Relaxed structures: Nb6Co7

Biaxial strain was applied to Nb6Co7 in the (0001) plane. Positive strain is tensile. The atoms and the rest of the lattice relaxed, so that the only stress is the imposed one.

Nb6Co7 (R-3m), +1% biaxial strain in the (0001) plane, spin-polarized, relaxed in PBEsol (VASP):
{"group": "R-3m", "cell": {"a": 4.856, "c": 25.489}, "sites": [["Co", "3a", 0, 0, 0], ["Co", "18h", 0.0029, 0.5014, 0.5907], ["Nb", "6c", 0, 0, 0.1656], ["Nb", "6c", 0, 0, 0.3436], ["Nb", "6c", 0, 0, 0.4491]]}

Nb6Co7 (R-3m), +2% biaxial strain in the (0001) plane, spin-polarized, relaxed in PBEsol (VASP):
{"group": "R-3m", "cell": {"a": 4.904, "c": 25.308}, "sites": [["Co", "3a", 0, 0, 0], ["Co", "18h", 0.0031, 0.5016, 0.5904], ["Nb", "6c", 0, 0, 0.1659], ["Nb", "6c", 0, 0, 0.343], ["Nb", "6c", 0, 0, 0.4491]]}

Nb6Co7 (R-3m), +3% biaxial strain in the (0001) plane, spin-polarized, relaxed in PBEsol (VASP):
{"group": "R-3m", "cell": {"a": 4.952, "c": 25.128}, "sites": [["Co", "3a", 0, 0, 0], ["Co", "18h", 0.0034, 0.5017, 0.5902], ["Nb", "6c", 0, 0, 0.1662], ["Nb", "6c", 0, 0, 0.3425], ["Nb", "6c", 0, 0, 0.449]]}

Nb6Co7 (R-3m), +3% biaxial strain in the (0001) plane, other dimensions held, spin-polarized, relaxed in PBEsol (VASP):
{"group": "R-3m", "cell": {"a": 4.952, "c": 25.677}, "sites": [["Co", "3a", 0, 0, 0], ["Co", "18h", 0.0038, 0.5019, 0.5903], ["Nb", "6c", 0, 0, 0.1657], ["Nb", "6c", 0, 0, 0.3422], ["Nb", "6c", 0, 0, 0.4488]]}
